Relaxed structures: WVS4

In WVS4, one V atom in 4 was replaced by In or Bi. All runs used one cell of 24 atoms, in which the atoms and the lattice relaxed.

In substituting for V in WVS4 (P-6m2), 1 in 4, spin-polarized, relaxed in PBE+D3(BJ) (VASP):
{"group": "P-6m2", "cell": {"a": 6.384, "c": 11.962}, "sites": [["In", "1b", 0, 0, 0.5], ["S", "2g", 0, 0, 0.1306], ["S", "2h", "1/3", "2/3", 0.3792], ["S", "6n", 0.0004, 0.5002, 0.1303], ["S", "6n", 0.3621, 0.1811, 0.3686], ["V", "3k", 0.5044, 0.0089, 0.5], ["W", "1c", "1/3", "2/3", 0], ["W", "3j", 0.3334, 0.1667, 0]]}
